Relaxed structures: Ca2Ni3GaSi4

In Ca2Ni3GaSi4, one Ca atom in 8 was replaced by Sc, Sr or Hf. All runs used one cell of 40 atoms, in which the atoms and the lattice relaxed.

Ca2Ni3GaSi4 (P-4m2), relaxed in r2SCAN:
{"group": "P-4m2", "cell": {"a": 3.959, "c": 9.896}, "sites": [["Ca", "2g", 0, 0.5, 0.2577], ["Ga", "1b", 0.5, 0.5, 0], ["Ni", "1a", 0, 0, 0], ["Ni", "2g", 0, 0.5, 0.6209], ["Si", "1c", 0.5, 0.5, 0.5], ["Si", "1d", 0, 0, 0.5], ["Si", "2g", 0, 0.5, 0.8536]]}

Ca2Ni3GaSi4 (P-4m2), relaxed in PBEsol:
{"group": "P-4m2", "cell": {"a": 3.935, "c": 9.859}, "sites": [["Ca", "2g", 0, 0.5, 0.2574], ["Ga", "1b", 0.5, 0.5, 0], ["Ni", "1a", 0, 0, 0], ["Ni", "2g", 0, 0.5, 0.6215], ["Si", "1c", 0.5, 0.5, 0.5], ["Si", "1d", 0, 0, 0.5], ["Si", "2g", 0, 0.5, 0.8527]]}

Ca2Ni3GaSi4 (P-4m2), relaxed in HSE06:
{"group": "P-4m2", "cell": {"a": 3.971, "c": 9.855}, "sites": [["Ca", "2g", 0, 0.5, 0.2576], ["Ga", "1b", 0.5, 0.5, 0], ["Ni", "1a", 0, 0, 0], ["Ni", "2g", 0, 0.5, 0.6188], ["Si", "1c", 0.5, 0.5, 0.5], ["Si", "1d", 0, 0, 0.5], ["Si", "2g", 0, 0.5, 0.8528]]}

Sc substituting for Ca in Ca2Ni3GaSi4 (P-4m2), 1 in 8, relaxed in r2SCAN:
40
Lattice="0 7.8676 0 -7.8724 0 0 3.9362 3.9338 9.9006" pbc="T T T"
Ni -3.936 0.035 0.013
Ni 0 0.045 0.028
Ni -3.936 3.899 0.013
Ni 0 3.889 0.028
Ga -5.927 5.901 0.019
Ga -1.946 5.901 0.019
Si -5.944 3.904 1.467
Si -1.929 3.904 1.467
Si -5.944 7.898 1.467
Si -1.929 7.898 1.467
Ca -3.936 5.901 2.518
Ca -3.936 1.967 2.562
Sc 0 1.967 2.611
Ca 0 5.901 2.57
Ni -5.928 3.909 3.733
Ni -1.944 3.909 3.733
Ni -5.928 7.893 3.733
Ni -1.944 7.893 3.733
Si -1.931 1.967 4.949
Si 1.931 1.967 4.949
Si 0 3.892 4.943
Si -3.936 3.96 4.925
Si -5.876 5.901 4.925
Si -1.997 5.901 4.925
Si -3.936 7.841 4.925
Si 0 7.909 4.943
Ni 0 5.901 6.11
Ni -3.936 9.835 6.118
Ni -3.936 5.901 6.156
Ni 0 9.835 6.193
Ca -1.968 3.929 7.345
Ca 1.968 3.929 7.345
Ca -1.968 7.872 7.345
Ca 1.968 7.872 7.345
Si -3.936 5.901 8.43
Si 0 5.901 8.433
Si -3.936 9.835 8.447
Si 0 9.835 8.496
Ga -1.978 5.901 9.892
Ga 1.978 5.901 9.892

Sc substituting for Ca in Ca2Ni3GaSi4 (P-4m2), 1 in 8, relaxed in PBEsol:
40
Lattice="0 7.82 0 -7.8257 0 0 3.9128 3.91 9.8678" pbc="T T T"
Ni -3.913 0.031 0.015
Ni 0 0.044 0.025
Ni -3.913 3.879 0.015
Ni 0 3.866 0.025
Ga -5.888 5.865 0.02
Ga -1.937 5.865 0.02
Si -5.907 3.881 1.469
Si -1.919 3.881 1.469
Si -5.907 7.849 1.469
Si -1.919 7.849 1.469
Ca -3.913 1.955 2.547
Ca -3.913 5.865 2.515
Sc 0 1.955 2.595
Ca 0 5.865 2.554
Ni -5.893 3.885 3.717
Ni -1.933 3.885 3.717
Ni -5.893 7.844 3.717
Ni -1.933 7.844 3.717
Si -1.929 1.955 4.933
Si 1.929 1.955 4.933
Si -3.913 3.926 4.909
Si 0 3.879 4.927
Si -5.851 5.865 4.909
Si -1.975 5.865 4.909
Si -3.913 7.804 4.909
Si 0 7.851 4.927
Ni -3.913 5.865 6.132
Ni 0 5.865 6.106
Ni -3.913 9.775 6.115
Ni 0 9.775 6.171
Ca -1.957 3.906 7.323
Ca 1.957 3.906 7.323
Ca -1.957 7.824 7.323
Ca 1.957 7.824 7.323
Si -3.913 5.865 8.391
Si 0 5.865 8.399
Si -3.913 9.775 8.414
Si 0 9.775 8.455
Ga -1.968 5.865 9.858
Ga 1.968 5.865 9.858

Sc substituting for Ca in Ca2Ni3GaSi4 (P-4m2), 1 in 8, relaxed in HSE06:
40
Lattice="0 7.8932 0 -7.8985 0 0 3.9492 3.9466 9.8524" pbc="T T T"
Ni -3.949 0.048 0.009
Ni 0 0.047 0.037
Ni -3.949 3.899 0.009
Ni 0 3.9 0.037
Ga -5.954 5.92 0.018
Ga -1.944 5.92 0.018
Si -5.969 3.917 1.471
Si -1.93 3.917 1.471
Si -5.969 7.923 1.471
Si -1.93 7.923 1.471
Ca -3.949 5.92 2.489
Ca -3.949 1.973 2.559
Sc 0 1.973 2.586
Ca 0 5.92 2.569
Ni -5.946 3.923 3.737
Ni -1.953 3.923 3.737
Ni -5.946 7.917 3.737
Ni -1.953 7.917 3.737
Si -1.918 1.973 4.924
Si 1.918 1.973 4.924
Si 0 3.883 4.916
Si -3.949 3.996 4.902
Si -5.871 5.92 4.902
Si -2.027 5.92 4.902
Si -3.949 7.844 4.902
Si 0 7.957 4.916
Ni 0 5.92 6.026
Ni -3.949 9.867 6.04
Ni -3.949 5.92 6.132
Ni 0 9.867 6.162
Ca -1.974 3.941 7.309
Ca 1.974 3.941 7.309
Ca -1.974 7.898 7.309
Ca 1.974 7.898 7.309
Si -3.949 5.92 8.394
Si 0 5.92 8.37
Si -3.949 9.867 8.387
Si 0 9.867 8.456
Ga -1.974 5.92 9.845
Ga 1.974 5.92 9.845

Sr substituting for Ca in Ca2Ni3GaSi4 (P-4m2), 1 in 8, relaxed in r2SCAN:
40
Lattice="0 7.9506 0 -7.9538 0 0 3.9769 3.9753 9.9072" pbc="T T T"
Si -5.934 3.994 1.436
Si -2.019 3.994 1.436
Si -5.934 7.932 1.436
Si -2.019 7.932 1.436
Ca -3.977 1.988 2.541
Sr 0 1.988 2.549
Ca 0 5.963 2.532
Ca -3.977 5.963 2.582
Ni -5.951 3.99 3.768
Ni -2.003 3.99 3.768
Ni -5.951 7.936 3.768
Ni -2.003 7.936 3.768
Si -3.977 3.948 4.969
Si 0 4.023 4.966
Si -1.961 5.963 4.97
Si 1.961 5.963 4.97
Si 0 7.903 4.966
Si -3.977 7.978 4.969
Si -5.92 9.938 4.966
Si -2.034 9.938 4.966
Ni -3.977 5.963 6.134
Ni 0 9.938 6.095
Ni 0 5.963 6.189
Ni -3.977 9.938 6.187
Ca -1.99 3.978 7.357
Ca 1.99 3.978 7.357
Ca -1.99 7.948 7.357
Ca 1.99 7.948 7.357
Si 0 9.938 8.41
Si -3.977 5.963 8.465
Si 0 5.963 8.47
Si -3.977 9.938 8.471
Ga -1.98 5.963 9.905
Ga 1.98 5.963 9.905
Ni -3.977 7.971 9.892
Ni 0 7.976 9.895
Ga -1.965 9.938 9.889
Ga 1.965 9.938 9.889
Ni -3.977 11.906 9.892
Ni 0 11.9 9.895

Sr substituting for Ca in Ca2Ni3GaSi4 (P-4m2), 1 in 8, relaxed in PBEsol:
40
Lattice="0 7.9006 0 -7.9039 0 0 3.952 3.9503 9.8647" pbc="T T T"
Ga -5.914 1.975 0.001
Ga -1.99 1.975 0.001
Si -5.899 3.968 1.441
Si -2.005 3.968 1.441
Si -5.899 7.883 1.441
Si -2.005 7.883 1.441
Ca -3.952 1.975 2.536
Sr 0 1.975 2.53
Ca 0 5.925 2.528
Ca -3.952 5.925 2.559
Ni -5.914 3.965 3.744
Ni -1.99 3.965 3.744
Ni -5.914 7.886 3.744
Ni -1.99 7.886 3.744
Si -3.952 3.94 4.947
Si 0 3.981 4.941
Si -1.965 5.925 4.949
Si 1.965 5.925 4.949
Si -3.952 7.911 4.947
Si 0 7.87 4.941
Si -5.899 9.876 4.941
Si -2.005 9.876 4.941
Ni -3.952 5.925 6.133
Ni -3.952 9.876 6.148
Ni 0 9.876 6.09
Ni 0 5.925 6.151
Ca -1.978 3.953 7.327
Ca 1.978 3.953 7.327
Ca -1.978 7.898 7.327
Ca 1.978 7.898 7.327
Si -3.952 5.925 8.429
Si 0 5.925 8.418
Si -3.952 9.876 8.418
Si 0 9.876 8.374
Ga -1.959 9.876 9.847
Ga 1.959 9.876 9.847
Ni -3.952 7.924 9.853
Ni 0 7.92 9.852
Ni -3.952 11.827 9.853
Ni 0 11.831 9.852

Sr substituting for Ca in Ca2Ni3GaSi4 (P-4m2), 1 in 8, relaxed in HSE06 (doubtful: the cells may differ in a second way, such as a distortion that only some of them made, so their differences needn't come from the stated change):
40
Lattice="0 7.9852 0 -7.9843 0 0 3.9921 3.9926 9.8492" pbc="T T T"
Si -5.959 4.008 1.433
Si -2.026 4.008 1.433
Si -5.959 7.969 1.433
Si -2.026 7.969 1.433
Ca -3.992 1.996 2.477
Ca 0 5.989 2.469
Sr 0 1.996 2.569
Ca -3.992 5.989 2.593
Ni -5.975 4.006 3.778
Ni -2.009 4.006 3.778
Ni -5.975 7.972 3.778
Ni -2.009 7.972 3.778
Si -3.992 3.89 4.944
Si 0 4.106 4.947
Si -1.893 5.989 4.943
Si 1.893 5.989 4.943
Si 0 7.872 4.947
Si -3.992 8.088 4.944
Si -5.878 9.982 4.943
Si -2.106 9.982 4.943
Ni -3.992 5.989 5.964
Ni 0 9.982 5.951
Ni 0 5.989 6.212
Ni -3.992 9.982 6.207
Ca -1.998 3.995 7.316
Ca 1.998 3.995 7.316
Ca -1.998 7.983 7.316
Ca 1.998 7.983 7.316
Si -3.992 5.989 8.344
Si 0 9.982 8.306
Si 0 5.989 8.464
Si -3.992 9.982 8.462
Ni -3.992 4.012 9.831
Ga -2.034 5.989 9.844
Ga 2.034 5.989 9.844
Ni -3.992 7.966 9.831
Ni 0 8.043 9.842
Ga -1.935 9.982 9.831
Ga 1.935 9.982 9.831
Ni 0 11.92 9.842

Hf substituting for Ca in Ca2Ni3GaSi4 (P-4m2), 1 in 8, relaxed in r2SCAN:
40
Lattice="0 7.8466 0 -7.8585 0 0 3.9292 3.9233 9.9026" pbc="T T T"
Ni -3.929 0.048 0.017
Ni 0 0.08 0.05
Ni 0 3.843 0.05
Ni -3.929 3.875 0.017
Ga -5.92 5.885 0.022
Ga -1.939 5.885 0.022
Si -5.94 3.882 1.471
Si -1.919 3.882 1.471
Si -5.94 7.888 1.471
Si -1.919 7.888 1.471
Ca -3.929 5.885 2.515
Ca -3.929 1.962 2.562
Ca 0 5.885 2.568
Hf 0 1.962 2.678
Ni -5.929 3.886 3.723
Ni -1.929 3.886 3.723
Ni -5.929 7.884 3.723
Ni -1.929 7.884 3.723
Si -3.929 3.948 4.914
Si 0 3.89 4.948
Si -5.866 5.885 4.915
Si -1.993 5.885 4.915
Si -3.929 7.822 4.914
Si 0 7.88 4.948
Si -1.933 9.808 4.959
Si 1.933 9.808 4.959
Ni -3.929 5.885 6.145
Ni 0 5.885 6.112
Ni -3.929 9.808 6.125
Ni 0 9.808 6.184
Ca -1.967 3.917 7.344
Ca 1.967 3.917 7.344
Ca -1.967 7.853 7.344
Ca 1.967 7.853 7.344
Si -3.929 5.885 8.414
Si 0 5.885 8.425
Si -3.929 9.808 8.455
Si 0 9.808 8.502
Ga -1.978 5.885 9.882
Ga 1.978 5.885 9.882

Hf substituting for Ca in Ca2Ni3GaSi4 (P-4m2), 1 in 8, relaxed in PBEsol:
40
Lattice="0 7.7989 0 -7.812 0 0 3.906 3.8994 9.8737" pbc="T T T"
Ni -3.906 0.044 0.019
Ni 0 0.075 0.045
Ni 0 3.824 0.045
Ni -3.906 3.855 0.019
Ga -5.883 5.849 0.024
Ga -1.929 5.849 0.024
Si -5.901 3.86 1.473
Si -1.911 3.86 1.473
Si -5.901 7.839 1.473
Si -1.911 7.839 1.473
Ca -3.906 5.849 2.513
Ca -3.906 1.95 2.55
Hf 0 1.95 2.644
Ca 0 5.849 2.555
Ni -5.894 3.862 3.709
Ni -1.918 3.862 3.709
Ni -5.894 7.836 3.709
Ni -1.918 7.836 3.709
Si -3.906 3.917 4.9
Si 0 3.872 4.936
Si -5.839 5.849 4.901
Si -1.973 5.849 4.901
Si -3.906 7.782 4.9
Si 0 7.826 4.936
Si -1.926 9.749 4.946
Si 1.926 9.749 4.946
Ni -3.906 5.849 6.126
Ni 0 5.849 6.108
Ni -3.906 9.749 6.121
Ni 0 9.749 6.174
Ca -1.956 3.893 7.325
Ca 1.956 3.893 7.325
Ca -1.956 7.805 7.325
Ca 1.956 7.805 7.325
Si -3.906 5.849 8.38
Si 0 5.849 8.393
Si -3.906 9.749 8.424
Si 0 9.749 8.467
Ga -1.967 5.849 9.852
Ga 1.967 5.849 9.852

Hf substituting for Ca in Ca2Ni3GaSi4 (P-4m2), 1 in 8, relaxed in HSE06:
40
Lattice="0 7.87 0 -7.8806 0 0 3.9403 3.935 9.8617" pbc="T T T"
Ni -3.94 0.058 0.013
Ni -3.94 3.877 0.013
Ga -5.938 5.902 0.019
Ga -1.942 5.902 0.019
Ni 0 0.085 0.061
Ni 0 3.85 0.061
Si -5.961 3.895 1.475
Si -1.92 3.895 1.475
Si -5.961 7.91 1.475
Si -1.92 7.91 1.475
Ca -3.94 5.902 2.494
Ca -3.94 1.967 2.556
Ca 0 5.902 2.565
Hf 0 1.967 2.659
Ni -5.942 3.901 3.727
Ni -1.938 3.901 3.727
Ni -5.942 7.904 3.727
Ni -1.938 7.904 3.727
Si 0 3.894 4.925
Si -3.94 3.973 4.896
Si -5.867 5.902 4.897
Si -2.014 5.902 4.897
Si -3.94 7.832 4.896
Si 0 7.911 4.925
Si -1.932 9.837 4.936
Si 1.932 9.837 4.936
Ni 0 5.902 6.05
Ni -3.94 5.902 6.119
Ni -3.94 9.837 6.066
Ni 0 9.837 6.142
Ca -1.972 3.928 7.313
Ca 1.972 3.928 7.313
Ca -1.972 7.877 7.313
Ca 1.972 7.877 7.313
Si -3.94 5.902 8.38
Si 0 5.902 8.374
Si -3.94 9.837 8.407
Si 0 9.837 8.456
Ga -1.977 5.902 9.844
Ga 1.977 5.902 9.844
